Relaxed structures: Li3AgLu4Se8

In Li3AgLu4Se8, every Lu atom was replaced by Sc or Y. Each began in the structure of Li3AgLu4Se8, and the atoms and the lattice relaxed within its symmetry.

Li3AgLu4Se8 (P-3m1), relaxed in PBEsol (GPAW):
{"group": "P-3m1", "cell": {"a": 7.814, "c": 6.575}, "sites": [["Ag", "1a", 0, 0, 0], ["Li", "3e", 0, 0.5, 0], ["Lu", "1b", 0, 0, 0.5], ["Lu", "3f", 0, 0.5, 0.5], ["Se", "2d", "1/3", "2/3", 0.7504], ["Se", "6i", 0.1682, 0.3365, 0.2523]]}

Li3AgLu4Se8 (P-3m1), relaxed in mBEEF (VASP):
{"group": "P-3m1", "cell": {"a": 7.869, "c": 6.681}, "sites": [["Ag", "1a", 0, 0, 0], ["Li", "3e", 0, 0.5, 0], ["Lu", "1b", 0, 0, 0.5], ["Lu", "3f", 0, 0.5, 0.5], ["Se", "2d", "1/3", "2/3", 0.7467], ["Se", "6i", 0.1686, 0.3372, 0.2581]]}

Li3AgSc4Se8 (P-3m1), relaxed in mBEEF (VASP):
{"group": "P-3m1", "cell": {"a": 7.717, "c": 6.553}, "sites": [["Ag", "1a", 0, 0, 0], ["Li", "3e", 0, 0.5, 0], ["Sc", "1b", 0, 0, 0.5], ["Sc", "3f", 0, 0.5, 0.5], ["Se", "2d", "1/3", "2/3", 0.2574], ["Se", "6i", 0.1689, 0.3377, 0.7372]]}

Li3AgY4Se8 (P-3m1), relaxed in r2SCAN (GPAW):
{"group": "P-3m1", "cell": {"a": 8.052, "c": 6.739}, "sites": [["Ag", "1a", 0, 0, 0], ["Li", "3e", 0, 0.5, 0], ["Se", "2d", "1/3", "2/3", 0.7499], ["Se", "6i", 0.1681, 0.3362, 0.2526], ["Y", "1b", 0, 0, 0.5], ["Y", "3f", 0, 0.5, 0.5]]}

Li3AgY4Se8 (P-3m1), relaxed in mBEEF (VASP):
{"group": "P-3m1", "cell": {"a": 8.082, "c": 6.732}, "sites": [["Ag", "1a", 0, 0, 0], ["Li", "3e", 0, 0.5, 0], ["Se", "2d", "1/3", "2/3", 0.249], ["Se", "6i", 0.1686, 0.3371, 0.7469], ["Y", "1b", 0, 0, 0.5], ["Y", "3f", 0, 0.5, 0.5]]}

Li3AgSc4Se8 (P-3m1), held on the lattice of Li3AgLu4Se8, relaxed in PBEsol (GPAW):
{"group": "P-3m1", "cell": {"a": 7.814, "c": 6.575}, "sites": [["Ag", "1a", 0, 0, 0], ["Li", "3e", 0, 0.5, 0], ["Sc", "1b", 0, 0, 0.5], ["Sc", "3f", 0, 0.5, 0.5], ["Se", "2d", "1/3", "2/3", 0.7352], ["Se", "6i", 0.1677, 0.3353, 0.2657]]}

Li3AgSc4Se8 (P-3m1), held on the lattice of Li3AgLu4Se8, relaxed in mBEEF (VASP):
{"group": "P-3m1", "cell": {"a": 7.87, "c": 6.673}, "sites": [["Ag", "1a", 0, 0, 0], ["Li", "3e", 0, 0.5, 0], ["Sc", "1b", 0, 0, 0.5], ["Sc", "3f", 0, 0.5, 0.5], ["Se", "2d", "1/3", "2/3", 0.7364], ["Se", "6i", 0.1684, 0.3369, 0.2679]]}
